Relaxed structures: Ge3Si3N8

Biaxial strain was applied to Ge3Si3N8 in the (100) plane. Positive strain is tensile. Indices refer to the conventional cell of the ordered crystal (Cc). On the hexagonal axes of the simpler crystal in which Si and Ge aren't told apart, (100) is of the type {11-20}. The atoms and the rest of the lattice relaxed, so that the only stress is the imposed one.

Ge3Si3N8 (Cc), -0.5% biaxial strain in the (100) plane, relaxed in PBEsol (VASP):
{"group": "Cc", "cell": {"a": 8.054, "b": 13.763, "c": 5.747, "beta": 90.06}, "sites": [["Ge", "4a", 0.0297, 0.4564, 0.3119], ["Ge", "4a", 0.2088, 0.0439, 0.5073], ["Ge", "4a", 0.3344, 0.4169, 0.0111], ["N", "4a", 0.0002, 0.0081, 0.006], ["N", "4a", 0.1365, 0.4778, 0.0382], ["N", "4a", 0.1506, 0.1968, 0.0302], ["N", "4a", 0.2112, 0.1773, 0.5372], ["N", "4a", 0.322, 0.0038, 0.2553], ["N", "4a", 0.3357, 0.3385, 0.2744], ["N", "4a", 0.348, 0.3382, 0.7572], ["N", "4a", 0.4952, 0.1731, 0.8577], ["Si", "4a", 0.171, 0.2559, 0.3039], ["Si", "4a", 0.2955, 0.2169, 0.8042], ["Si", "4a", 0.4612, 0.3679, 0.5093]]}

Ge3Si3N8 (Cc), -1% biaxial strain in the (100) plane, relaxed in PBEsol (VASP):
{"group": "Cc", "cell": {"a": 8.081, "b": 13.694, "c": 5.718, "beta": 90.0}, "sites": [["Ge", "4a", 0.1653, 0.0827, 0.4889], ["Ge", "4a", 0.2913, 0.4562, 0.9935], ["Ge", "4a", 0.4708, 0.0432, 0.1886], ["N", "4a", 0.0053, 0.327, 0.6406], ["N", "4a", 0.1519, 0.1617, 0.7431], ["N", "4a", 0.1645, 0.1617, 0.2256], ["N", "4a", 0.1774, 0.4952, 0.2467], ["N", "4a", 0.2893, 0.3226, 0.9616], ["N", "4a", 0.3496, 0.3031, 0.4694], ["N", "4a", 0.3631, 0.0223, 0.4623], ["N", "4a", 0.4992, 0.4918, 0.495], ["Si", "4a", 0.0384, 0.1325, 0.9913], ["Si", "4a", 0.2042, 0.2832, 0.6946], ["Si", "4a", 0.3296, 0.2437, 0.195]]}

Ge3Si3N8 (Cc), -1.5% biaxial strain in the (100) plane, relaxed in PBEsol (VASP):
{"group": "Cc", "cell": {"a": 8.109, "b": 13.625, "c": 5.689, "beta": 90.06}, "sites": [["Ge", "4a", 0.165, 0.0823, 0.0111], ["Ge", "4a", 0.2914, 0.4563, 0.5057], ["Ge", "4a", 0.4713, 0.0427, 0.311], ["N", "4a", 0.0058, 0.3272, 0.8611], ["N", "4a", 0.1518, 0.1616, 0.7565], ["N", "4a", 0.1647, 0.162, 0.2743], ["N", "4a", 0.1767, 0.4941, 0.2514], ["N", "4a", 0.2898, 0.3226, 0.5397], ["N", "4a", 0.3499, 0.3029, 0.0311], ["N", "4a", 0.3628, 0.0225, 0.0371], ["N", "4a", 0.4986, 0.4917, 0.0039], ["Si", "4a", 0.038, 0.133, 0.5081], ["Si", "4a", 0.204, 0.2833, 0.8067], ["Si", "4a", 0.3302, 0.2434, 0.3062]]}

Ge3Si3N8 (Cc), -1.5% biaxial strain in the (100) plane, other dimensions held, relaxed in PBEsol (VASP):
{"group": "Cc", "cell": {"a": 8.027, "b": 13.625, "c": 5.689, "beta": 90.11}, "sites": [["Ge", "4a", 0.0295, 0.4569, 0.3128], ["Ge", "4a", 0.2094, 0.0437, 0.505], ["Ge", "4a", 0.3352, 0.4171, 0.0108], ["N", "4a", 0.001, 0.0083, 0.0035], ["N", "4a", 0.1377, 0.4778, 0.0394], ["N", "4a", 0.15, 0.1969, 0.0314], ["N", "4a", 0.2098, 0.1771, 0.5395], ["N", "4a", 0.3241, 0.0069, 0.25], ["N", "4a", 0.3363, 0.3374, 0.273], ["N", "4a", 0.3463, 0.3384, 0.7555], ["N", "4a", 0.4944, 0.173, 0.8624], ["Si", "4a", 0.1701, 0.2561, 0.3059], ["Si", "4a", 0.2951, 0.2169, 0.8064], ["Si", "4a", 0.4612, 0.3674, 0.5083]]}
